Relaxed structures: Zn2Sn2P3As

The amount of Si in Zn2Sn2P3As was varied, by putting it in place of one P atom (site 2 of 2) in cells of 32 and 16 atoms. In each cell the atoms and the lattice relaxed.

Zn2Sn2P3As (C2), relaxed in r2SCAN:
{"group": "C2", "cell": {"a": 12.776, "b": 5.697, "c": 5.708, "beta": 116.52}, "sites": [["As", "2a", 0, 0.7699, 0], ["P", "2b", 0, 0.2193, 0.5], ["P", "4c", 0.2499, 0.2406, 0.2692], ["Sn", "4c", 0.1257, 0.4868, 0.8724], ["Zn", "4c", 0.1293, 0.9988, 0.3892]]}

Si substituting for P (site 2 of 2) in Zn2Sn2P3As (C2), 8.33% Si, relaxed in r2SCAN:
32
Lattice="-2.528 -5.6836 5.1024 -2.5526 5.6915 5.099 -7.7588 0.0196 -10.2407" pbc="T T T"
P -9.013 -1.231 -7.651
P -6.496 1.492 -6.325
Zn -8.277 0.015 -5.767
As -10.278 1.313 -5.161
P -7.631 -1.358 -3.943
Sn -9.622 -2.745 -3.216
Sn -3.247 0.06 -3.151
Sn -9.664 2.925 -3.213
P -11.548 -1.24 -2.613
P -5.155 1.637 -2.603
Sn -7.061 0.107 -1.959
P -9.046 1.496 -1.211
Si -2.663 -1.353 -1.089
Zn -4.491 -2.855 -0.663
Zn -10.857 0.027 -0.732
Zn -4.433 2.854 -0.689
As -6.441 -1.509 -0.012
As -6.417 4.186 -0.046
Zn -8.445 -2.808 0.631
Zn -8.388 2.868 0.628
Zn -1.972 0.027 0.737
P -10.244 -1.341 1.118
P -3.782 1.495 1.164
Sn -5.75 0.095 1.922
P -7.687 1.61 2.52
Sn -3.199 -2.772 3.148
Sn -9.615 0.085 3.117
Sn -3.216 2.953 3.187
P -5.157 -1.359 3.909
As -2.532 -4.379 5.089
Zn -4.522 0.015 5.756
P -6.342 1.475 6.25

Si substituting for P (site 2 of 2) in Zn2Sn2P3As (C2), 8.33% Si, relaxed in PBEsol:
32
Lattice="-2.5188 -5.6555 5.0765 -2.5385 5.6672 5.0797 -7.7199 0.0103 -10.1936" pbc="T T T"
P -8.968 -1.218 -7.611
P -6.466 1.482 -6.284
Zn -8.228 0.008 -5.741
As -10.228 1.282 -5.141
P -7.585 -1.353 -3.933
Sn -9.575 -2.736 -3.208
Sn -9.621 2.905 -3.201
Sn -3.226 0.052 -3.131
P -11.496 -1.227 -2.602
P -5.124 1.641 -2.591
Sn -7.021 0.105 -1.946
P -9.006 1.486 -1.193
Si -2.662 -1.346 -1.058
Zn -4.47 -2.854 -0.669
Zn -10.8 0.021 -0.734
Zn -4.405 2.837 -0.687
As -6.41 -1.524 -0.009
As -6.381 4.146 -0.039
Zn -8.412 -2.798 0.628
Zn -8.349 2.851 0.626
Zn -1.965 0.032 0.741
P -10.194 -1.338 1.1
P -3.756 1.494 1.152
Sn -5.719 0.095 1.911
P -7.651 1.612 2.506
Sn -3.185 -2.758 3.132
Sn -9.569 0.08 3.102
Sn -3.21 2.947 3.175
P -5.139 -1.35 3.905
As -2.521 -4.375 5.064
Zn -4.505 0.018 5.733
P -6.308 1.47 6.212

Si substituting for P (site 2 of 2) in Zn2Sn2P3As (C2), 16.7% Si, relaxed in r2SCAN:
16
Lattice="3.8525 2.8159 5.1185 6.4417 -2.8849 0.008 2.5202 5.6846 -5.1269" pbc="T T T"
Zn 6.985 2.854 -4.381
P 5.171 4.309 -3.956
Sn 3.2 2.906 -3.201
P 7.719 1.554 -2.542
Sn 5.77 0.031 -1.96
Sn 5.724 5.78 -1.944
P 3.805 1.455 -1.204
Si 10.168 4.269 -1.1
Zn 8.356 2.774 -0.615
As 6.442 -1.576 -0.023
As 6.401 4.119 -0.033
Zn 4.404 2.83 0.651
P 9.04 1.397 1.165
Sn 7.062 0.007 1.974
P 5.156 1.567 2.51
Zn 5.846 2.797 4.424

Si substituting for P (site 2 of 2) in Zn2Sn2P3As (C2), 16.7% Si, relaxed in PBEsol:
16
Lattice="3.8314 2.8062 5.0977 6.4045 -2.8659 0.0044 2.5131 5.6575 -5.107" pbc="T T T"
Zn 6.953 2.851 -4.36
P 5.155 4.298 -3.953
Sn 3.188 2.894 -3.196
P 7.68 1.565 -2.535
Sn 5.741 0.034 -1.956
Sn 5.691 5.764 -1.939
P 3.781 1.453 -1.191
Si 10.103 4.26 -1.074
Zn 8.315 2.756 -0.619
As 6.411 -1.581 -0.025
As 6.367 4.088 -0.04
Zn 4.379 2.819 0.646
P 8.993 1.394 1.149
Sn 7.026 0.007 1.967
P 5.127 1.576 2.497
Zn 5.821 2.786 4.399
